Relaxed structures: Zr5TiGa2C2

In Zr5TiGa2C2, every Zr atom was replaced by Nb or Ta. Each began in the structure of Zr5TiGa2C2, and the atoms and the lattice relaxed within its symmetry.

Zr5TiGa2C2 (Amm2), relaxed in r2SCAN+SOC (our DFT code):
{"group": "Amm2", "cell": {"a": 8.81, "b": 3.382, "c": 11.579}, "sites": [["C", "4c", 0.2591, 0, 0.0021], ["Ga", "2a", 0, 0, 0.2533], ["Ga", "2b", 0.5, 0, 0.7362], ["Ti", "2b", 0.5, 0, 0.0491], ["Zr", "2a", 0, 0, 0.9513], ["Zr", "4c", 0.2076, 0, 0.629], ["Zr", "4c", 0.3048, 0, 0.3739]]}

Zr5TiGa2C2 (Amm2), relaxed in SCAN+rVV10 (VASP):
{"group": "Amm2", "cell": {"a": 8.773, "b": 3.373, "c": 11.527}, "sites": [["C", "4c", 0.2589, 0, 0.0022], ["Ga", "2a", 0, 0, 0.254], ["Ga", "2b", 0.5, 0, 0.7347], ["Ti", "2b", 0.5, 0, 0.0509], ["Zr", "2a", 0, 0, 0.9502], ["Zr", "4c", 0.2064, 0, 0.6293], ["Zr", "4c", 0.3064, 0, 0.3736]]}

TiNb5Ga2C2 (Amm2), relaxed in PBEsol (our DFT code):
{"group": "Amm2", "cell": {"a": 8.342, "b": 3.232, "c": 10.717}, "sites": [["C", "4c", 0.2535, 0, 0.001], ["Ga", "2a", 0, 0, 0.2557], ["Ga", "2b", 0.5, 0, 0.7416], ["Nb", "2a", 0, 0, 0.9502], ["Nb", "4c", 0.1998, 0, 0.6303], ["Nb", "4c", 0.3012, 0, 0.3702], ["Ti", "2b", 0.5, 0, 0.0494]]}

TiNb5Ga2C2 (Amm2), relaxed in HSE06 (our DFT code):
{"group": "Amm2", "cell": {"a": 8.351, "b": 3.238, "c": 10.77}, "sites": [["C", "4c", 0.2535, 0, 0.001], ["Ga", "2a", 0, 0, 0.2567], ["Ga", "2b", 0.5, 0, 0.7412], ["Nb", "2a", 0, 0, 0.9501], ["Nb", "4c", 0.1985, 0, 0.6299], ["Nb", "4c", 0.3016, 0, 0.3706], ["Ti", "2b", 0.5, 0, 0.0492]]}

Ta5TiGa2C2 (Amm2), relaxed in PBEsol (our DFT code):
{"group": "Amm2", "cell": {"a": 8.313, "b": 3.2, "c": 10.725}, "sites": [["C", "4c", 0.2534, 0, 0.001], ["Ga", "2a", 0, 0, 0.257], ["Ga", "2b", 0.5, 0, 0.7401], ["Ta", "2a", 0, 0, 0.9513], ["Ta", "4c", 0.1995, 0, 0.6317], ["Ta", "4c", 0.3012, 0, 0.3689], ["Ti", "2b", 0.5, 0, 0.0485]]}

Ta5TiGa2C2 (Amm2), relaxed in r2SCAN+SOC (our DFT code):
{"group": "Amm2", "cell": {"a": 8.34, "b": 3.215, "c": 10.786}, "sites": [["C", "4c", 0.2531, 0, 0.0009], ["Ga", "2a", 0, 0, 0.2579], ["Ga", "2b", 0.5, 0, 0.7398], ["Ta", "2a", 0, 0, 0.9511], ["Ta", "4c", 0.1984, 0, 0.6322], ["Ta", "4c", 0.3013, 0, 0.3682], ["Ti", "2b", 0.5, 0, 0.0485]]}

Ta5TiGa2C2 (Amm2), relaxed in SCAN+rVV10 (VASP):
{"group": "Amm2", "cell": {"a": 8.305, "b": 3.215, "c": 10.642}, "sites": [["C", "4c", 0.2529, 0, 0.0009], ["Ga", "2a", 0, 0, 0.2575], ["Ga", "2b", 0.5, 0, 0.7404], ["Ta", "2a", 0, 0, 0.9502], ["Ta", "4c", 0.1981, 0, 0.6324], ["Ta", "4c", 0.3021, 0, 0.368], ["Ti", "2b", 0.5, 0, 0.0493]]}

Ta5TiGa2C2 (Amm2), relaxed in HSE06 (our DFT code):
{"group": "Amm2", "cell": {"a": 8.322, "b": 3.211, "c": 10.798}, "sites": [["C", "4c", 0.2534, 0, 0.001], ["Ga", "2a", 0, 0, 0.2579], ["Ga", "2b", 0.5, 0, 0.7393], ["Ta", "2a", 0, 0, 0.951], ["Ta", "4c", 0.1982, 0, 0.6316], ["Ta", "4c", 0.3019, 0, 0.369], ["Ti", "2b", 0.5, 0, 0.0484]]}

TiNb5Ga2C2 (Amm2), held on the lattice of Zr5TiGa2C2, relaxed in r2SCAN (our DFT code):
{"group": "Amm2", "cell": {"a": 8.811, "b": 3.382, "c": 11.58}, "sites": [["C", "4c", 0.2527, 0, 0.0005], ["Ga", "2a", 0, 0, 0.257], ["Ga", "2b", 0.5, 0, 0.7434], ["Nb", "2a", 0, 0, 0.9544], ["Nb", "4c", 0.2007, 0, 0.6193], ["Nb", "4c", 0.2963, 0, 0.38], ["Ti", "2b", 0.5, 0, 0.0455]]}

TiNb5Ga2C2 (Amm2), held on the lattice of Zr5TiGa2C2, relaxed in PBEsol (our DFT code):
{"group": "Amm2", "cell": {"a": 8.727, "b": 3.342, "c": 11.501}, "sites": [["C", "4c", 0.2528, 0, 0.0005], ["Ga", "2a", 0, 0, 0.2568], ["Ga", "2b", 0.5, 0, 0.7434], ["Nb", "2a", 0, 0, 0.9555], ["Nb", "4c", 0.2022, 0, 0.6202], ["Nb", "4c", 0.2957, 0, 0.3792], ["Ti", "2b", 0.5, 0, 0.0447]]}

TiNb5Ga2C2 (Amm2), held on the lattice of Zr5TiGa2C2, relaxed in HSE06 (our DFT code):
{"group": "Amm2", "cell": {"a": 8.796, "b": 3.368, "c": 11.571}, "sites": [["C", "4c", 0.253, 0, 0.0006], ["Ga", "2a", 0, 0, 0.2565], ["Ga", "2b", 0.5, 0, 0.7441], ["Nb", "2a", 0, 0, 0.9564], ["Nb", "4c", 0.2015, 0, 0.6172], ["Nb", "4c", 0.2943, 0, 0.3822], ["Ti", "2b", 0.5, 0, 0.0431]]}
